Relaxed structures from a DFT study of interstitial N in SrTiO3 (Pm-3m)

They can include metastable forms and reference structures, such as a clean host or a free molecule. Learned potentials proposed many of the starting structures, and made any amorphous part.

A periodic cell (NO36Sr12Ti12, charge -1), relaxed in r2SCAN:
61
Lattice="3.9067 7.8133 3.9067 3.9067 3.9067 -7.8133 -3.9067 7.8133 -3.9067" pbc="T T T"
O 0 9.828 -9.819
Ti 1.93 9.809 -9.788
Ti 1.902 13.664 -9.774
O 2.027 5.856 -7.809
O -1.854 9.722 -7.798
O 1.899 9.781 -7.814
O 2.007 13.68 -7.821
Sr 3.907 15.628 -7.792
Sr 0.012 11.65 -7.679
Ti 2.008 5.853 -5.866
O 1.662 7.85 -5.888
O 3.908 9.601 -5.924
Ti 1.981 9.693 -5.857
Ti -1.921 9.76 -5.851
O 2.042 11.719 -5.86
O 5.773 11.72 -5.871
O 0.012 13.626 -5.889
Ti 1.965 13.658 -5.869
O 1.94 15.624 -5.861
N 3.906 5.27 -5.812
O 3.908 6.698 -5.83
O -1.858 7.823 -5.823
O 3.906 13.722 -5.79
O -0.014 9.895 -5.734
O 1.94 5.925 -3.916
Sr 0.005 7.799 -3.908
O -2.074 9.823 -3.906
O 2.056 9.756 -3.899
O 5.798 9.775 -3.901
Sr 0.019 11.721 -3.893
Sr 3.916 11.718 -3.911
O 1.913 13.678 -3.904
Sr 3.908 15.606 -3.932
Sr 3.922 7.896 -3.715
O 1.906 3.907 -2.011
Ti 1.943 5.86 -1.977
O -1.78 7.767 -1.987
O 0.006 9.686 -2.05
O 1.877 11.711 -1.964
O 3.892 13.583 -2
Ti 1.989 13.666 -1.969
O -1.937 3.907 -1.941
O 0.024 5.829 -1.944
O 1.978 7.799 -1.916
Ti 1.901 9.766 -1.946
Ti 5.839 9.813 -1.933
O 5.682 11.675 -1.917
O -1.655 11.755 -1.934
O 0.019 13.809 -1.941
O 3.879 9.73 -1.844
Sr -0.004 3.962 -0.174
O 1.983 5.836 -0.009
Sr -0.006 7.797 -0.013
Sr 3.907 7.799 -0.001
O 1.85 9.786 0.002
Sr 3.885 11.719 -0.02
O 1.98 13.634 -0.01
Ti 1.977 5.793 1.938
O 3.897 9.712 1.857
Ti 1.951 9.751 1.942
Sr 3.902 7.78 3.798

A periodic cell (NO36Sr12Ti12, charge +1), relaxed in r2SCAN:
61
Lattice="3.9067 7.8133 3.9067 3.9067 3.9067 -7.8133 -3.9067 7.8133 -3.9067" pbc="T T T"
Ti 1.918 9.691 -9.787
O 0.038 9.929 -9.714
Ti 1.889 13.802 -9.63
O 2.06 9.92 -7.86
Sr 3.825 7.848 -7.831
Sr -0.075 11.72 -7.781
Sr 3.9 11.751 -7.8
O 1.842 13.669 -7.759
Sr 3.881 15.67 -7.761
O 5.763 7.841 -5.955
O 0.013 9.726 -6.047
Ti 1.95 5.823 -5.907
O 1.969 7.842 -5.909
Ti -1.992 9.737 -5.947
Ti 1.89 9.785 -5.897
Ti 5.769 9.757 -5.924
O 3.914 13.632 -5.936
Ti 5.818 13.655 -5.887
O -0.008 5.907 -5.814
O 3.86 5.939 -5.78
O 3.878 9.823 -5.781
O 1.888 11.744 -5.808
Ti 1.893 13.673 -5.816
O 5.766 15.64 -5.794
O 2.056 15.653 -5.793
Sr 0.152 7.687 -4.031
Sr 7.503 11.574 -4.041
O 1.977 5.813 -3.879
Sr 3.809 7.834 -3.895
O 5.866 9.69 -3.905
O 1.818 9.754 -3.898
Sr 0.014 11.748 -3.88
Sr 3.82 11.717 -3.909
O 5.789 13.649 -3.898
O 2.002 13.668 -3.896
Sr 3.865 15.584 -3.899
O -1.45 9.571 -3.824
N -2.22 8.553 -3.18
O -1.487 7.878 -2.138
O 0.014 5.685 -2.024
Ti 1.891 5.83 -1.959
O 3.906 9.696 -2.02
Ti 5.78 9.741 -1.994
Ti 1.855 9.782 -1.959
O 2.047 11.731 -1.975
O 5.801 11.717 -1.983
O -0.034 13.626 -2.002
O 1.908 15.627 -2.002
O 3.899 5.953 -1.865
O 1.839 7.819 -1.947
Ti 1.917 13.681 -1.938
O 2.064 3.864 -1.802
O 0.037 1.999 -1.743
O 0.033 9.98 -1.675
Sr 3.875 11.723 -0.065
O 1.848 5.91 0.006
Sr 3.855 7.798 -0.031
O 2.12 9.792 0.048
O 5.734 9.832 0.02
O 1.89 13.615 0.001
O 1.946 7.819 1.921

A periodic cell (NO36Sr12Ti12, charge +3), relaxed in r2SCAN:
61
Lattice="3.9067 7.8133 3.9067 3.9067 3.9067 -7.8133 -3.9067 7.8133 -3.9067" pbc="T T T"
Ti 1.968 9.781 -9.592
O 1.957 11.725 -9.611
Sr -0.016 11.765 -7.854
O 1.899 5.944 -7.817
O 1.95 9.651 -7.793
Sr 3.927 11.735 -7.79
O 1.938 13.748 -7.836
Sr 3.836 15.594 -7.828
Sr 3.9 7.803 -7.748
Ti 1.941 13.675 -5.986
O 3.89 5.856 -5.888
O 3.919 9.767 -5.876
Ti -1.971 9.923 -5.863
O 1.959 11.712 -5.94
O -0.005 13.638 -5.867
O 3.902 13.706 -5.902
Ti 5.834 13.699 -5.875
O 1.936 15.623 -5.861
O 3.928 17.593 -5.898
O 1.916 3.916 -5.795
Ti 1.92 5.915 -5.811
O 1.971 7.83 -5.794
O -0.007 9.72 -5.812
Ti 1.95 9.803 -5.802
O 5.839 11.736 -5.837
O -1.956 7.681 -5.556
N -1.985 7.427 -4.293
O -1.962 6.169 -4.039
Sr 3.946 11.661 -3.981
O 1.971 13.649 -3.975
Sr 3.95 15.622 -3.957
Sr 0.056 3.891 -3.911
O 1.955 5.887 -3.899
Sr 3.967 7.821 -3.942
O 2.005 9.841 -3.886
O 5.842 9.787 -3.889
O -1.941 9.906 -3.903
Sr -0.066 11.682 -3.941
Sr 0.359 7.932 -3.796
Sr 7.401 11.835 -3.805
O 1.981 17.443 -3.846
Ti 1.947 13.43 -2.213
O 1.937 3.924 -2.015
O -0.013 5.906 -2.011
O 2.023 7.814 -1.956
Ti -1.95 9.726 -2.016
O 0.027 9.739 -1.959
O 0.061 13.695 -1.974
O 0.026 1.903 -1.924
Ti 1.969 5.894 -1.938
Ti 1.998 9.734 -1.887
Ti 5.865 9.731 -1.947
O 3.919 9.781 -1.908
O -1.917 11.748 -1.932
O 3.842 13.703 -1.941
O 1.956 11.689 -1.84
O 1.953 5.862 -0.014
Sr 3.854 7.817 -0.029
O 1.975 9.704 0.004
O 1.978 11.769 1.78
Ti 1.946 5.837 1.942

A periodic cell (NO36Sr12Ti12, atomic moments summing to 0.7 μB), relaxed in r2SCAN:
61
Lattice="3.9067 7.8133 3.9067 3.9067 3.9067 -7.8133 -3.9067 7.8133 -3.9067" pbc="T T T"
O 0.001 9.828 -9.824
O 1.967 7.802 -9.749
O 2.066 5.844 -7.789
O -1.855 9.719 -7.799
O 1.904 9.776 -7.814
O 1.97 13.674 -7.843
Sr 3.919 15.641 -7.776
Sr 0.013 11.63 -7.671
Ti 1.89 5.885 -5.866
O 1.649 7.851 -5.893
O 3.907 9.588 -5.92
Ti 1.97 9.709 -5.851
Ti -1.936 9.755 -5.851
O 2.038 11.715 -5.867
O 5.776 11.714 -5.863
O 0.015 13.616 -5.882
Ti 1.967 13.665 -5.858
O 1.937 15.618 -5.875
N 3.906 5.325 -5.818
O 3.909 6.649 -5.826
O -1.856 7.823 -5.815
O 3.906 13.714 -5.79
O -0.022 9.904 -5.737
O 1.982 5.9 -3.938
Sr 0.004 7.805 -3.899
O -2.102 9.807 -3.886
O 2.051 9.755 -3.903
O 5.798 9.772 -3.904
Sr 0.026 11.731 -3.907
Sr 3.91 11.716 -3.92
O 1.913 13.682 -3.903
Sr 3.892 15.623 -3.944
Sr 3.926 7.908 -3.705
O 0.012 9.683 -2.055
O 1.903 3.903 -2.003
O 0.029 5.821 -1.958
Ti -1.96 5.911 -1.972
Ti 1.954 5.858 -1.966
O -1.777 7.766 -1.981
Ti -1.889 9.785 -1.96
O 1.881 11.711 -1.968
O 3.889 13.588 -2.001
Ti 1.941 13.668 -1.963
O 1.974 7.793 -1.936
Ti 1.951 9.77 -1.94
Ti 5.862 9.822 -1.934
O 5.675 11.668 -1.928
O -1.642 11.762 -1.937
O 0.021 13.817 -1.934
O 3.876 9.721 -1.848
Sr -0.011 3.973 -0.185
O 1.979 5.843 -0.01
Sr 0.005 7.794 -0.004
Sr 3.908 7.801 0.002
O 1.849 9.777 0
Sr 3.888 11.716 -0.006
O 1.981 13.628 -0.011
Ti 1.953 5.803 1.944
O 3.895 9.708 1.851
Ti 1.952 9.756 1.942
Sr 3.892 7.756 3.792

A periodic cell (NO36Sr12Ti12, charge +2, atomic moments summing to 0.8 μB), relaxed in r2SCAN:
61
Lattice="3.9067 7.8133 3.9067 3.9067 3.9067 -7.8133 -3.9067 7.8133 -3.9067" pbc="T T T"
O 0.011 9.772 -9.776
O 1.963 15.648 -9.729
Ti 1.96 9.789 -9.63
O 1.961 11.728 -9.594
O 1.916 5.938 -7.824
Sr 0.032 7.816 -7.83
Sr 3.893 7.808 -7.755
O 1.954 9.658 -7.807
Sr 3.925 11.731 -7.79
Sr -0.013 11.761 -7.841
O 1.938 13.749 -7.828
Sr 3.856 15.616 -7.817
Ti 1.945 13.689 -5.97
O 3.899 5.852 -5.892
O 3.91 9.771 -5.873
Ti -1.968 9.893 -5.855
O 1.968 11.718 -5.933
O -0.002 13.64 -5.852
O 3.905 13.71 -5.892
Ti 5.843 13.699 -5.87
O 1.932 15.625 -5.862
O 1.941 3.905 -5.788
Ti 1.911 5.904 -5.816
O 1.962 7.824 -5.803
O 0.001 9.751 -5.831
Ti 1.959 9.802 -5.816
O 5.844 11.736 -5.844
O -1.941 7.692 -5.639
N -1.982 7.443 -4.284
O -1.969 6.098 -4.034
Sr 3.94 11.673 -3.968
O 1.973 13.653 -3.956
Sr 0.036 3.914 -3.905
O 1.96 5.893 -3.902
Sr 3.958 7.822 -3.934
O 1.997 9.839 -3.89
O 5.848 9.789 -3.89
O -1.935 9.935 -3.904
Sr -0.05 11.692 -3.938
Sr 0.326 7.917 -3.818
Sr 7.439 11.811 -3.822
O 1.967 17.442 -3.85
Ti 1.948 13.47 -2.174
O 1.946 3.916 -2.031
O -0.003 5.898 -1.996
O 2.02 7.814 -1.951
Ti -1.961 9.726 -2.014
O 0.025 9.75 -1.956
O 3.882 13.645 -1.978
O 0.021 13.656 -2.017
O 0.017 1.934 -1.927
Ti 1.959 5.884 -1.933
Ti 1.987 9.737 -1.892
Ti 5.862 9.743 -1.931
O 3.917 9.79 -1.917
O 1.95 11.698 -1.848
O 1.931 5.846 -0.017
Sr 3.87 7.818 -0.003
O 1.973 9.712 0.002
O 1.973 11.77 1.785
Ti 1.962 5.828 1.949

A periodic cell (NO36Sr12Ti12, charge +3), relaxed in r2SCAN:
61
Lattice="3.9067 7.8133 3.9067 3.9067 3.9067 -7.8133 -3.9067 7.8133 -3.9067" pbc="T T T"
Ti 1.922 9.78 -9.679
Sr 0.051 7.941 -7.959
O 2.07 5.865 -7.839
Sr 3.878 7.805 -7.822
O -1.85 9.825 -7.826
O 1.867 9.842 -7.832
Sr -0.034 11.74 -7.847
Sr 3.859 11.736 -7.835
O 1.945 13.543 -7.839
Sr 3.475 15.423 -7.642
O 0.078 6.169 -6.109
O 3.912 9.955 -5.968
O 3.923 17.651 -5.988
Ti 2.018 5.86 -5.887
O 2.155 7.875 -5.851
Ti -1.999 9.849 -5.892
Ti 5.698 9.786 -5.867
Ti 1.838 13.58 -5.916
Ti 5.829 13.711 -5.865
O 3.923 5.752 -5.834
O 5.753 7.815 -5.832
O 0.005 9.625 -5.789
Ti 1.865 9.746 -5.796
O 1.815 11.719 -5.826
O 3.89 13.583 -5.798
O 1.935 15.642 -5.802
O 5.797 15.643 -5.848
Sr 3.964 11.729 -3.954
O 1.787 13.679 -3.952
Sr 0.135 3.873 -3.855
O 1.859 5.907 -3.927
Sr 0.057 7.849 -3.886
Sr 3.847 7.808 -3.9
O -1.998 9.83 -3.933
O 5.762 9.759 -3.912
O 2.015 9.858 -3.873
Sr -0.051 11.703 -3.893
Sr 7.779 11.731 -3.909
Ti 2.181 13.979 -2.238
O 3.877 5.966 -2.07
O -1.828 7.781 -2.129
O 0.024 2.105 -2.042
O 2.086 3.939 -1.973
Ti -1.972 9.767 -2.032
Ti 5.805 9.767 -1.975
O 0.01 9.907 -1.994
O 5.755 11.768 -1.969
O 1.765 15.697 -1.984
O 0.023 5.781 -1.865
Ti 1.923 5.847 -1.946
O 1.869 7.843 -1.95
Ti 1.919 9.695 -1.897
O 3.882 9.77 -1.883
O 2.201 11.896 -1.76
O 0.401 13.284 -1.536
N 1.413 12.518 -0.764
O 2.206 13.514 -0.157
Sr 3.848 7.888 -0.072
O 2.144 5.848 0.036
O 1.886 9.736 0.003
O 2.174 7.769 1.976

A periodic cell (NO36Sr12Ti12, charge +3), relaxed in r2SCAN:
61
Lattice="3.9067 7.8133 3.9067 3.9067 3.9067 -7.8133 -3.9067 7.8133 -3.9067" pbc="T T T"
Ti 1.854 9.761 -9.806
O 1.956 11.703 -9.748
Ti 1.895 13.667 -9.721
Sr 0.006 11.674 -7.854
Sr 0.002 7.837 -7.782
Sr 3.865 7.764 -7.8
O -1.914 9.83 -7.804
O 1.88 9.76 -7.819
O 1.787 13.698 -7.774
Ti 1.917 5.85 -5.96
O 3.947 9.816 -6.013
O 3.915 13.587 -5.97
O 3.895 5.816 -5.937
O 2.001 7.798 -5.889
Ti 2.001 9.757 -5.925
O 1.846 11.729 -5.854
O 5.77 15.604 -5.866
O 3.868 17.596 -5.921
O 0.014 5.888 -5.803
O 0.008 9.705 -5.825
Ti -1.887 9.837 -5.795
Ti 2.116 13.669 -5.832
O 1.93 15.595 -5.806
Ti 5.892 9.771 -5.697
O 2.02 5.818 -3.958
Sr -0.07 7.832 -3.977
O -1.902 5.852 -3.888
Sr -3.88 7.833 -3.914
Sr 3.882 7.845 -3.943
O -1.916 9.727 -3.9
O 2.012 9.704 -3.902
O 5.761 9.719 -3.9
Sr 3.89 11.697 -3.885
O 2.107 13.641 -3.896
O 5.794 13.645 -3.944
Sr 0.125 11.362 -3.784
Ti 1.697 5.843 -2.208
O 1.914 7.713 -1.953
O 1.977 11.675 -1.96
O 5.81 11.703 -2.002
Ti 1.929 13.694 -1.982
O 1.911 15.63 -1.968
O 0.012 2.046 -1.915
O 2.033 3.952 -1.901
O -0.053 5.772 -1.887
O -0.002 9.739 -1.876
Ti 1.97 9.728 -1.94
O 3.909 9.719 -1.915
Ti 5.841 9.782 -1.906
O 0.011 13.604 -1.81
O 3.77 5.876 -1.655
N 3.509 5.887 -0.402
O 2.256 5.851 -0.14
Sr 3.822 11.725 -0.095
Sr -0.033 7.84 -0.036
O 2.003 9.76 0.004
Sr 0.023 11.703 -0.011
Sr 4.033 8.184 0.14
O 1.923 3.915 1.868
O 2.035 7.776 1.892
Ti 2.001 9.786 1.935

A periodic cell (NO36Sr12Ti12, atomic moments summing to 0.7 μB), relaxed in r2SCAN:
61
Lattice="3.9067 7.8133 3.9067 3.9067 3.9067 -7.8133 -3.9067 7.8133 -3.9067" pbc="T T T"
Ti 1.972 9.74 -9.729
O 1.88 11.701 -9.712
Sr 0.017 11.791 -7.896
O 2.046 5.935 -7.812
O 2.003 9.656 -7.848
O 2.07 13.713 -7.814
Sr 3.888 19.477 -7.799
N 0.064 9.878 -6.186
O 2.06 3.909 -5.952
O 3.971 9.634 -5.985
O -1.838 7.822 -5.928
O 2.081 11.698 -5.926
O 0.025 13.563 -5.944
Ti 1.995 13.66 -5.891
O 3.911 17.478 -5.887
Ti 2.006 5.868 -5.839
O 1.815 7.826 -5.773
Ti -2.001 9.765 -5.821
Ti 2.124 9.754 -5.838
O 5.758 11.714 -5.798
O 3.923 13.759 -5.792
O 1.873 15.62 -5.823
O 3.879 5.984 -5.657
O -0.264 9.75 -4.902
O 1.866 5.736 -3.895
O -1.892 5.904 -3.916
Sr 3.965 7.816 -3.861
O 5.812 9.705 -3.925
O 2.156 9.844 -3.933
Sr 3.955 11.736 -3.873
O 1.931 13.629 -3.912
Sr 3.935 15.58 -3.94
Sr 0.06 7.623 -3.801
O -2.387 9.694 -3.829
Sr 0.073 11.887 -3.808
O -0.007 9.662 -2.119
O 2.047 7.79 -2.044
Ti -1.927 9.765 -2.014
Ti 1.979 9.772 -1.969
O -1.82 11.717 -2.018
O 3.915 13.573 -2.008
O 1.903 3.874 -1.852
Ti 1.995 5.838 -1.932
O 0.025 5.9 -1.893
Ti 5.877 9.761 -1.905
O 3.898 9.851 -1.915
O 1.859 11.714 -1.903
Ti 2.019 13.696 -1.936
O 0.023 13.781 -1.906
Sr 0.012 3.903 -0.015
O 2.066 5.934 -0.011
Sr 0.028 7.81 -0.029
Sr 3.939 7.822 -0.019
O 1.855 9.684 -0.033
O 5.806 9.834 -0.043
Sr 0.026 11.709 0.009
Sr 3.908 11.691 0.001
O 3.878 9.663 1.825
O 2.034 11.698 1.853
Ti 2.02 5.86 1.982
Ti 1.97 9.746 1.953

A periodic cell (NO78Sr26Ti26, charge -1), relaxed in r2SCAN:
131
Lattice="11.72 3.9067 0 0 11.72 -3.9067 3.9067 0 11.72" pbc="T T T"
O 1.91 7.81 -1.955
Ti 1.936 9.808 -1.956
Ti 5.829 9.768 -1.95
O 7.807 9.773 -1.979
Ti 9.739 9.806 -1.964
O 2.141 11.668 -1.969
O 9.777 11.724 -1.97
Ti 9.734 13.722 -1.955
O 11.706 13.745 -1.983
O 3.913 9.659 -1.934
O 5.817 11.695 -1.944
O 7.771 13.599 -1.929
Sr 11.712 7.894 -0.16
O 1.891 1.996 -0.003
Sr 3.901 3.905 -0.004
Sr 7.796 3.912 0.009
O 1.957 5.863 -0.01
O 5.824 5.87 -0.006
O 9.802 5.889 -0.004
Sr 3.891 7.811 0.002
Sr 7.805 7.808 -0.015
O 1.911 9.762 0.003
O 5.871 9.757 -0.002
O 9.75 9.788 -0.009
Sr 3.891 11.72 -0.006
Sr 7.806 11.724 -0.012
Sr 11.709 11.717 -0.003
O 9.786 13.652 0.003
O 3.901 1.896 1.916
O 5.793 3.907 1.941
O 7.792 5.793 1.925
Ti 5.88 5.87 1.949
Ti 9.804 5.861 1.95
O 9.472 7.869 1.941
O 11.713 9.639 1.935
O 3.895 9.703 1.934
Ti 5.881 9.772 1.948
O 1.988 11.728 1.947
O 5.75 11.739 1.938
O 7.801 13.621 1.919
Ti 5.812 1.95 1.952
Ti 1.896 1.951 1.952
O 9.561 3.862 1.959
O 2.226 3.959 1.958
N 11.707 5.263 1.972
Ti 1.971 5.807 1.952
O 3.923 6.023 1.971
O 11.712 6.697 1.961
O 1.854 7.82 1.952
O 5.965 7.841 1.963
Ti 1.955 9.729 1.957
Ti 9.765 9.714 1.952
O 7.79 9.948 1.967
O 9.845 11.728 1.971
Ti 9.758 13.637 1.957
O 11.708 13.733 2.01
O 1.952 1.984 3.904
O 5.818 1.971 3.906
Sr 3.907 3.905 3.907
Sr 7.794 3.907 3.896
O 5.87 5.854 3.904
O 9.751 5.91 3.902
Sr 3.902 7.816 3.9
Sr 7.809 7.811 3.908
O 5.834 9.791 3.902
O 9.78 9.767 3.916
O 13.64 9.782 3.914
Sr 3.894 11.723 3.891
Sr 7.808 11.721 3.905
Sr 11.713 11.715 3.896
O 9.704 13.691 3.91
O 13.692 13.681 3.906
Sr 11.707 3.844 4.028
Sr 11.713 7.895 4.069
O 9.717 3.91 5.841
O 3.901 5.846 5.844
O 5.839 7.816 5.833
Ti 5.851 9.763 5.85
O 7.802 9.757 5.841
O 11.706 13.662 5.817
Ti 5.848 1.947 5.859
O 3.89 2.019 5.885
O 5.888 3.914 5.871
O 11.711 5.843 5.856
Ti 5.858 5.863 5.853
O 7.809 5.893 5.867
Ti 9.755 5.851 5.852
Ti 13.669 5.856 5.857
O 9.78 7.824 5.891
O 13.629 7.829 5.876
O 3.898 9.767 5.863
Ti 9.748 9.782 5.873
O 11.708 9.81 5.891
Ti 13.675 9.783 5.868
O 5.858 11.724 5.87
O 9.733 11.729 5.855
O 13.683 11.727 5.858
Ti 9.751 13.683 5.859
Ti 13.655 13.672 5.852
Sr 3.894 11.677 7.701
O 5.89 1.943 7.808
Sr 3.896 3.916 7.795
Sr 7.802 3.912 7.807
Sr 11.71 3.909 7.816
O 9.774 5.844 7.811
O 5.846 5.883 7.8
O 13.631 5.857 7.81
Sr 3.897 7.829 7.819
Sr 7.804 7.821 7.813
Sr 11.711 7.819 7.827
O 5.865 9.743 7.802
O 9.731 9.785 7.816
O 13.682 9.781 7.808
Sr 7.797 11.73 7.817
Sr 11.702 11.734 7.822
O 9.787 13.669 7.808
O 13.638 13.671 7.803
O 3.898 1.954 9.708
O 5.842 3.915 9.73
O 7.804 5.872 9.74
O 9.8 7.799 9.747
O 13.667 7.82 9.745
Ti 5.852 1.967 9.766
O 7.797 1.968 9.808
O 9.763 3.907 9.771
O 13.663 3.907 9.765
O 11.717 5.846 9.793
Ti 5.854 5.896 9.751
Ti 9.757 5.868 9.762
Ti 13.664 5.871 9.761
O 15.616 9.771 9.754

A periodic cell (NO78Sr26Ti26, charge +1), relaxed in r2SCAN:
131
Lattice="11.72 3.9067 0 0 11.72 -3.9067 3.9067 0 11.72" pbc="T T T"
O 2.449 11.787 -2.163
O 3.952 9.599 -2.016
Ti 1.948 9.654 -2.007
Ti 5.852 9.755 -1.96
Ti 9.763 9.764 -1.97
O 5.77 11.721 -1.979
O 7.844 13.575 -2.037
Ti 9.731 13.654 -1.967
O 1.859 7.814 -1.949
O 7.851 9.864 -1.922
O 9.927 11.723 -1.948
O 11.781 13.852 -1.939
O 2.045 9.911 -0.061
O 5.761 1.96 -0.005
Sr 3.965 3.94 0.018
Sr 7.786 3.889 -0.016
O 5.935 5.84 -0.01
O 9.72 5.841 -0.001
O 1.933 5.901 -0.012
Sr 3.941 7.808 -0.012
Sr 7.819 7.811 0.003
Sr 11.677 7.847 -0.005
O 5.847 9.796 -0.012
O 9.834 9.768 -0.012
Sr 3.964 11.73 0.003
Sr 7.828 11.705 -0.014
Sr 11.709 11.702 -0.006
O 9.71 13.682 -0.017
O 2.479 1.756 0.054
N 1.691 0.758 0.728
O 11.749 13.63 1.828
Ti 5.816 1.96 1.931
O 1.902 3.949 1.889
O 9.716 3.912 1.927
O 3.933 5.804 1.903
Ti 1.974 5.909 1.936
Ti 5.898 5.86 1.948
O 2.031 7.836 1.884
O 5.822 7.82 1.912
O 9.785 7.835 1.934
Ti 1.964 9.793 1.899
Ti 5.874 9.759 1.948
O 7.824 9.751 1.906
Ti 9.776 9.754 1.93
O 9.743 11.726 1.938
Ti 9.775 13.658 1.948
O 6.013 3.918 1.95
Ti 9.783 5.858 1.953
O 7.829 5.953 2.009
O 11.694 5.966 2.042
O 3.919 9.819 1.979
O 11.739 9.83 1.981
O 5.908 11.729 1.996
Ti 1.948 2.097 2.094
O 3.98 2.179 2.207
O 1.87 1.876 3.945
O 6.044 1.916 3.921
Sr 7.833 3.917 3.889
Sr 11.678 3.89 3.928
Sr 3.96 3.986 3.947
O 9.787 5.843 3.922
O 2.02 5.875 3.883
O 5.834 5.877 3.908
Sr 3.928 7.818 3.886
Sr 7.825 7.808 3.901
Sr 11.693 7.834 3.918
O 5.91 9.71 3.893
O 9.759 9.762 3.889
Sr 3.905 11.685 3.868
Sr 7.839 11.677 3.861
Sr 11.717 11.708 3.879
O 13.61 13.621 3.876
O 9.925 13.671 3.886
O 3.932 1.921 5.744
Ti 5.885 1.952 5.794
O 5.848 3.901 5.833
O 7.827 5.826 5.84
O 9.77 7.801 5.842
O 13.727 7.81 5.831
O 3.913 9.728 5.797
Ti 9.799 9.736 5.825
O 11.747 9.718 5.798
Ti 5.856 9.752 5.849
Ti 13.688 9.751 5.84
O 5.872 11.7 5.779
O 9.831 11.706 5.844
O 13.648 11.701 5.836
Ti 13.625 13.618 5.794
Ti 9.748 13.673 5.82
O 9.829 3.903 5.853
O 13.653 3.911 5.933
Ti 9.789 5.845 5.853
O 3.921 5.883 5.909
Ti 5.888 5.862 5.859
Ti 13.697 5.856 5.891
O 5.899 7.792 5.878
O 7.842 9.758 5.862
O 11.725 13.696 5.921
O 7.838 1.992 5.991
O 11.746 5.893 5.951
Sr 7.995 11.57 7.671
Sr 15.324 15.467 7.663
O 5.735 2.01 7.821
Sr 3.908 3.923 7.786
Sr 7.841 3.906 7.789
Sr 11.725 3.899 7.809
O 5.922 5.801 7.835
O 9.727 5.86 7.816
O 13.836 5.9 7.825
Sr 3.897 7.778 7.78
Sr 7.835 7.773 7.785
Sr 11.723 7.816 7.812
O 5.86 9.728 7.787
O 9.851 9.743 7.796
O 13.648 9.768 7.804
Sr 11.729 11.715 7.788
O 13.701 13.61 7.792
O 7.851 1.903 9.568
Ti 5.862 1.897 9.651
O 13.691 3.893 9.69
O 3.938 5.756 9.717
O 11.756 5.799 9.689
O 9.743 3.902 9.758
Ti 5.861 5.778 9.783
O 7.834 5.938 9.81
Ti 9.771 5.867 9.753
Ti 13.663 5.861 9.766
O 9.904 7.805 9.776
O 13.642 7.808 9.773
O 5.964 3.862 9.905
O 3.972 1.965 9.962

A periodic cell (NO78Sr26Ti26, charge +3), relaxed in r2SCAN:
131
Lattice="11.72 3.9067 0 0 11.72 -3.9067 3.9067 0 11.72" pbc="T T T"
O 1.96 7.881 -2.135
O 0.008 5.892 -1.957
O 3.881 9.805 -2.03
Ti 5.884 9.751 -1.976
O 11.75 13.701 -2.036
O 5.84 7.815 -1.949
O 7.819 9.73 -1.933
Ti 9.771 9.756 -1.944
O 5.92 11.723 -1.92
O 9.766 11.724 -1.935
O 7.836 13.685 -1.893
Ti 9.768 13.661 -1.913
Ti 1.955 9.816 -1.768
O 1.953 11.735 -1.789
O 5.93 1.98 0.019
O 1.968 2.089 0.019
Sr 3.924 3.935 0.043
Sr 7.763 3.919 0.021
O 1.941 5.926 -0.026
O 5.872 5.851 0.009
O 9.719 5.891 0.015
Sr 3.921 7.781 0.03
Sr 7.826 7.791 -0.002
Sr 11.694 7.835 0.033
O 1.943 9.662 0.023
O 5.816 9.743 -0.026
O 9.778 9.755 0.002
Sr 7.829 11.715 0.001
Sr 3.926 11.765 0.015
O 9.828 13.671 0.012
Sr 11.334 4.017 0.109
Sr 11.687 11.702 0.053
Ti 1.952 1.952 1.939
O 3.903 5.859 1.945
Ti 5.851 9.748 1.853
O 3.903 9.764 1.945
O 7.802 9.756 1.923
O 1.955 11.711 1.915
O 5.864 11.699 1.916
O 3.93 1.947 1.959
Ti 5.901 1.994 2.02
O 1.954 3.928 1.967
O 5.875 3.912 1.975
O 9.731 3.916 1.986
Ti 1.932 5.845 1.95
Ti 5.852 5.865 1.979
O 7.802 5.883 1.993
Ti 9.74 5.891 1.993
O 11.714 5.86 1.952
O 1.952 7.813 2.005
O 5.847 7.812 1.966
O 9.765 7.821 1.982
Ti 1.952 9.756 2.037
Ti 9.754 9.774 1.954
O 11.712 9.768 1.96
O 9.764 11.719 1.964
O 7.821 13.667 1.964
Ti 9.78 13.685 1.97
O 11.731 13.671 1.994
O 1.961 2.022 3.925
O 5.863 1.967 3.941
Sr 3.887 3.884 3.907
Sr 7.838 3.9 3.93
Sr 11.695 3.951 3.945
O 5.84 5.841 3.931
O 1.955 5.854 3.915
O 9.773 5.87 3.925
Sr 3.828 7.719 3.857
Sr 7.884 7.75 3.862
Sr 11.734 7.811 3.909
O 5.859 9.796 3.853
O 9.734 9.773 3.916
Sr 3.833 11.739 3.876
Sr 7.89 11.729 3.869
Sr 11.716 11.707 3.924
O 9.753 13.669 3.921
O 13.716 13.696 3.927
Ti 5.858 9.498 5.606
Ti 13.674 5.86 5.837
Ti 9.785 9.762 5.849
O 11.71 9.76 5.846
O 11.73 13.67 5.834
O 3.917 1.941 5.896
Ti 5.869 1.892 5.901
O 5.863 3.86 5.941
O 9.775 3.904 5.874
Ti 5.863 5.738 5.877
O 3.905 5.833 5.872
O 7.811 5.835 5.858
Ti 9.773 5.86 5.884
O 11.72 5.861 5.88
O 5.857 7.75 5.911
O 9.741 7.817 5.869
O 13.671 7.814 5.909
Ti 13.676 9.744 5.858
O 3.97 9.773 5.886
O 7.753 9.764 5.871
O 9.78 11.717 5.881
O 13.693 11.728 5.861
Ti 9.776 13.689 5.859
Ti 13.655 13.669 5.889
O 5.874 11.576 6.162
N 5.862 11.321 7.418
O 5.87 10.067 7.677
Sr 3.87 3.914 7.805
Sr 7.848 3.921 7.812
Sr 11.717 3.921 7.827
O 5.864 5.842 7.812
O 13.687 5.834 7.825
O 9.75 5.863 7.823
Sr 3.827 7.764 7.821
Sr 7.891 7.772 7.816
Sr 11.728 7.809 7.803
O 9.788 9.773 7.815
O 13.662 9.792 7.822
Sr 11.765 11.721 7.824
O 13.641 13.675 7.825
O 5.878 1.775 7.886
Sr 8.199 11.841 7.929
O 5.858 3.939 9.706
Ti 13.65 5.867 9.748
Ti 5.854 5.97 9.743
O 3.939 1.876 9.809
O 7.801 1.888 9.812
Ti 5.858 2.142 9.799
O 9.743 3.903 9.764
O 13.659 3.905 9.796
O 7.805 5.878 9.78
Ti 9.757 5.864 9.788
O 11.716 5.872 9.753
O 13.726 7.805 9.753
